Tetragonal BaPtIrSi2 from first principles

This crystal was modelled from BaPtIrGe2 (I-4m2) by replacing Ge by Si.

How was it computed?
We optimised the atoms and lattice with plane-wave r2SCAN in VASP, keeping the symmetry. For comparison we relaxed it with PBEsol (GPAW), the machine-learned potential MACE-MPA-0 and MS0 (VASP).

Computing times, on virtual CPUs of a shared Intel Xeon server
Method | k-points | One run
r2SCAN (VASP) | 9×9×9 | not given
PBEsol (GPAW) | 9×9×9 | 3.4 min on 2 CPUs
MS0 (VASP) | 9×9×9 | not given
HSE06 (VASP) | 8×8×8 | not given
MACE-MPA-0 | n/a | under 1 s on 1 CPU
One run is the wall time to compute the 5-atom cell from scratch, at fixed geometry with those k-points, plus any analysis of its bands, orbitals and charges, which differs between methods. HSE06 (VASP) takes its exact exchange from every second k-point along each axis.

MS0 is the first meta-GGA “made simple”. The density of states is a broadened average over interpolated bands, and can be 20% or more from the value at the Fermi level itself.

Where are the atoms?
The crystal is tetragonal (I-4m2). Its primitive cell in JSON:
{"lattice_angstrom": [[0.0, -4.0437, 0.0], [-4.0437, 0.0, 0.0], [2.0218, -2.0218, -6.4793]], "species": ["Si", "Si", "Ba", "Ir", "Pt"], "fractional": [[0.3499, 0.6501, 0.3001], [0.6501, 0.3499, 0.6999], [0.0, 0.0, 0.0], [0.25, 0.25, 0.5], [0.75, 0.75, 0.5]]}

What does the calculation predict?
Property | Method and value
Formation energy (eV/atom) | r2SCAN gives −0.860, PBEsol gives −0.763, MACE-MPA-0 gives −0.768, MS0 gives −0.690
Volume per atom (Å³) | r2SCAN gives 21.19, PBEsol gives 20.43, MACE-MPA-0 gives 21.39, MS0 gives 21.03
Bulk modulus (GPa) | MACE-MPA-0 gives 64
Density of states at E_F (states/eV per atom) | r2SCAN gives 0.36, PBEsol gives 0.42, MS0 gives 0.35

It has no band gap in r2SCAN. It has none in HSE06 either.

What is known of its stability?
At 0 K, MACE-MPA-0 finds no imaginary vibration in a supercell of 40 atoms.